CaSiTe3 (R3m)

The starting structure is that of Bi2Se3 (R-3m), with Bi replaced by equal parts of Ca and Si and Se replaced by Te in one ordered arrangement.

We optimised the atoms and lattice with plane-wave rev-vdW-DF2 in VASP, keeping the symmetry.

Computing times, on virtual CPUs of a shared server
Method | k-points | One run
rev-vdW-DF2 (VASP) | 10×10×10 | 2.5 min on 2 CPUs
r2SCAN+rVV10 (VASP) | 10×10×10 | 15 min on 1 CPU
One run is the wall time to compute the 5-atom cell from scratch, at fixed geometry with those k-points, plus any analysis of its bands, orbitals and charges, which differs between methods.

The density of states is a broadened average over interpolated bands, and can be 20% or more from the value at the Fermi level itself.

data_CaSiTe3
_symmetry_space_group_name_H-M 'R3m'
_symmetry_Int_Tables_number 160
_cell_length_a 3.975
_cell_length_b 3.975
_cell_length_c 31.977
_cell_angle_alpha 90
_cell_angle_beta 90
_cell_angle_gamma 120
loop_
_atom_site_label
_atom_site_fract_x
_atom_site_fract_y
_atom_site_fract_z
Si1 0 0 0.6017
Ca1 0 0 0.3939
Te1 0 0 0.9907
Te2 0 0 0.2219
Te3 0 0 0.7918

Property | rev-vdW-DF2
Formation energy (eV/atom) | −0.425
Volume per atom (Å³) | 29.17
Density of states at E_F (states/eV per atom) | 0.72

It has no band gap in rev-vdW-DF2, and the states at the Fermi level are mainly Te p.